Relaxed structures: Ag9In2Ga

One point defect at a time was put into Ag9In2Ga: In vacancy; In interstitial. The perfect cell has 24 atoms. Its lattice was held, and the atoms relaxed.

A neutral In vacancy in Ag9In2Ga (P4/mmm), 24-atom cell, relaxed in r2SCAN:
{"group": "I4mm", "cell": {"a": 5.865, "c": 24.96}, "sites": [["Ag", "4b", 0, 0.5, 0.1655], ["Ag", "4b", 0, 0.5, 0.3356], ["Ag", "4b", 0, 0.5, 0.4987], ["Ag", "8c", 0.2468, 0.2468, 0.2525], ["Ag", "8c", 0.2473, 0.2473, 0.4182], ["Ag", "8c", 0.2495, 0.2495, 0.5795], ["Ga", "2a", 0, 0, 0.0002], ["Ga", "2a", 0, 0, 0.4972], ["In", "2a", 0, 0, 0.1668], ["In", "2a", 0, 0, 0.6661], ["In", "2a", 0, 0, 0.8348]]}

A neutral In vacancy in Ag9In2Ga (P4/mmm), 24-atom cell, relaxed in PBEsol:
{"group": "I4mm", "cell": {"a": 5.791, "c": 24.764}, "sites": [["Ag", "4b", 0, 0.5, 0.1656], ["Ag", "4b", 0, 0.5, 0.3356], ["Ag", "4b", 0, 0.5, 0.4987], ["Ag", "8c", 0.2468, 0.2468, 0.2524], ["Ag", "8c", 0.2473, 0.2473, 0.4181], ["Ag", "8c", 0.2497, 0.2497, 0.5796], ["Ga", "2a", 0, 0, 0.4975], ["Ga", "2a", 0, 0, 0.9996], ["In", "2a", 0, 0, 0.1667], ["In", "2a", 0, 0, 0.6664], ["In", "2a", 0, 0, 0.8347]]}

A neutral In interstitial in Ag9In2Ga (P4/mmm), 24-atom cell, relaxed in r2SCAN:
25
Lattice="4.1474 4.1474 0 4.1474 -4.1474 0 -4.1474 0 -12.48" pbc="T T T"
Ag -0.056 -3.69 -12.371
Ag -0.056 -0.457 -12.371
Ga 2.024 -2.074 -12.326
Ag 0.416 2.074 -11.932
Ag -2.245 -0.23 -10.358
Ag 1.903 0.23 -10.358
Ag 0.032 -2.074 -10.09
In -0.637 2.074 -9.708
In 1.961 2.074 -8.134
Ag -0.176 -0.042 -8.044
Ag 3.971 0.042 -8.044
In 1.711 -2.074 -7.788
Ag 4.018 -2.074 -6.063
Ag 1.935 0.044 -6.022
Ag 6.083 -0.044 -6.022
Ag 3.957 2.074 -5.949
In 2.022 2.074 -4.071
In 2.005 -2.074 -3.998
Ag -0.082 0.001 -4.038
Ag 4.065 -0.001 -4.038
Ag 4.277 -2.074 -2.217
Ag 4.089 2.074 -2.078
Ag 6.21 -0.126 -1.93
Ag 2.062 0.126 -1.93
Ga 2.353 -2.074 -0.724

A neutral In interstitial in Ag9In2Ga (P4/mmm), 24-atom cell, relaxed in PBEsol:
25
Lattice="4.0947 4.0947 0 4.0947 -4.0947 0 -4.0947 0 -12.3821" pbc="T T T"
Ag -0.012 -3.653 -12.284
Ga 2.019 -2.047 -12.314
Ag -0.012 -0.441 -12.284
Ag 0.391 2.047 -11.811
Ag -2.187 -0.268 -10.291
Ag 1.908 0.268 -10.291
Ag 0.09 -2.047 -10.017
In -0.707 2.047 -9.641
In 1.925 2.047 -8.077
Ag -0.18 -0.035 -7.995
Ag 3.915 0.035 -7.995
In 1.677 -2.047 -7.695
Ag 3.963 -2.047 -6.021
Ag 5.997 -0.051 -5.972
Ag 1.903 0.051 -5.972
Ag 3.886 2.047 -5.898
In 1.968 -2.047 -3.978
Ag -0.088 0 -4.002
Ag 4.007 0 -4.002
In 1.988 2.047 -4.017
Ag 4.197 -2.047 -2.192
Ag 4.037 2.047 -2.04
Ag 6.123 -0.083 -1.929
Ag 2.028 0.083 -1.929
Ga 2.348 -2.047 -0.616
